Relaxed structures: MgPb2Se3

In MgPb2Se3, one Se atom in 12 (next to 6 Pb) was replaced by Te, I or Bi. All runs used one cell of 24 atoms, in which the atoms and the lattice relaxed.

MgPb2Se3 (P-3m1), relaxed in r2SCAN (our DFT code):
{"group": "P-3m1", "cell": {"a": 4.188, "c": 10.454}, "sites": [["Mg", "1b", 0, 0, 0.5], ["Pb", "2d", "1/3", "2/3", 0.8224], ["Se", "1a", 0, 0, 0], ["Se", "2d", "1/3", "2/3", 0.3609]]}

MgPb2Se3 (P-3m1), relaxed in HISS (our DFT code):
{"group": "P-3m1", "cell": {"a": 4.179, "c": 10.391}, "sites": [["Mg", "1b", 0, 0, 0.5], ["Pb", "2d", "1/3", "2/3", 0.1775], ["Se", "1a", 0, 0, 0], ["Se", "2d", "1/3", "2/3", 0.64]]}

Te substituting for Se (next to 6 Pb) in MgPb2Se3 (P-3m1), 1 in 12, relaxed in r2SCAN (our DFT code):
{"group": "P-3m1", "cell": {"a": 8.415, "c": 10.525}, "sites": [["Mg", "1b", 0, 0, 0.5], ["Mg", "3f", 0, 0.5, 0.5], ["Pb", "2d", "1/3", "2/3", 0.1749], ["Pb", "6i", 0.1708, 0.3416, 0.8172], ["Se", "2d", "1/3", "2/3", 0.6295], ["Se", "3e", 0, 0.5, 0], ["Se", "6i", 0.1659, 0.3317, 0.3595], ["Te", "1a", 0, 0, 0]]}

Te substituting for Se (next to 6 Pb) in MgPb2Se3 (P-3m1), 1 in 12, relaxed in PBEsol (VASP):
{"group": "P-3m1", "cell": {"a": 8.351, "c": 10.379}, "sites": [["Mg", "1b", 0, 0, 0.5], ["Mg", "3f", 0, 0.5, 0.5], ["Pb", "2d", "1/3", "2/3", 0.1756], ["Pb", "6i", 0.1711, 0.3422, 0.8177], ["Se", "2d", "1/3", "2/3", 0.6297], ["Se", "3e", 0, 0.5, 0], ["Se", "6i", 0.1659, 0.3319, 0.3592], ["Te", "1a", 0, 0, 0]]}

Te substituting for Se (next to 6 Pb) in MgPb2Se3 (P-3m1), 1 in 12, relaxed in HISS (our DFT code):
{"group": "P-3m1", "cell": {"a": 8.396, "c": 10.457}, "sites": [["Mg", "1b", 0, 0, 0.5], ["Mg", "3f", 0, 0.5, 0.5], ["Pb", "2d", "1/3", "2/3", 0.1744], ["Pb", "6i", 0.1706, 0.3411, 0.8172], ["Se", "2d", "1/3", "2/3", 0.6303], ["Se", "3e", 0, 0.5, 0], ["Se", "6i", 0.1658, 0.3316, 0.3585], ["Te", "1a", 0, 0, 0]]}

I substituting for Se (next to 6 Pb) in MgPb2Se3 (P-3m1), 1 in 12, relaxed in r2SCAN (our DFT code):
{"group": "P-3m1", "cell": {"a": 8.353, "c": 10.759}, "sites": [["I", "1a", 0, 0, 0], ["Mg", "1b", 0, 0, 0.5], ["Mg", "3f", 0, 0.5, 0.5], ["Pb", "2d", "1/3", "2/3", 0.1736], ["Pb", "6i", 0.1759, 0.3518, 0.8102], ["Se", "2d", "1/3", "2/3", 0.6306], ["Se", "3e", 0, 0.5, 0], ["Se", "6i", 0.1668, 0.3336, 0.3629]]}

I substituting for Se (next to 6 Pb) in MgPb2Se3 (P-3m1), 1 in 12, relaxed in PBEsol (VASP):
{"group": "P-3m1", "cell": {"a": 8.293, "c": 10.59}, "sites": [["I", "1a", 0, 0, 0], ["Mg", "1b", 0, 0, 0.5], ["Mg", "3f", 0, 0.5, 0.5], ["Pb", "2d", "1/3", "2/3", 0.1755], ["Pb", "6i", 0.176, 0.352, 0.8115], ["Se", "2d", "1/3", "2/3", 0.6302], ["Se", "3e", 0, 0.5, 0], ["Se", "6i", 0.1667, 0.3334, 0.362]]}

Bi substituting for Se (next to 6 Pb) in MgPb2Se3 (P-3m1), 1 in 12, relaxed in r2SCAN (our DFT code):
{"group": "P-3m1", "cell": {"a": 8.402, "c": 10.523}, "sites": [["Bi", "1a", 0, 0, 0], ["Mg", "1b", 0, 0, 0.5], ["Mg", "3f", 0, 0.5, 0.5], ["Pb", "2d", "1/3", "2/3", 0.1778], ["Pb", "6i", 0.1699, 0.3399, 0.8206], ["Se", "2d", "1/3", "2/3", 0.6259], ["Se", "3e", 0, 0.5, 0], ["Se", "6i", 0.1661, 0.3322, 0.36]]}

Bi substituting for Se (next to 6 Pb) in MgPb2Se3 (P-3m1), 1 in 12, relaxed in PBEsol (VASP):
{"group": "P-3m1", "cell": {"a": 8.341, "c": 10.379}, "sites": [["Bi", "1a", 0, 0, 0], ["Mg", "1b", 0, 0, 0.5], ["Mg", "3f", 0, 0.5, 0.5], ["Pb", "2d", "1/3", "2/3", 0.1772], ["Pb", "6i", 0.1703, 0.3406, 0.8203], ["Se", "2d", "1/3", "2/3", 0.6262], ["Se", "3e", 0, 0.5, 0], ["Se", "6i", 0.1663, 0.3326, 0.3601]]}
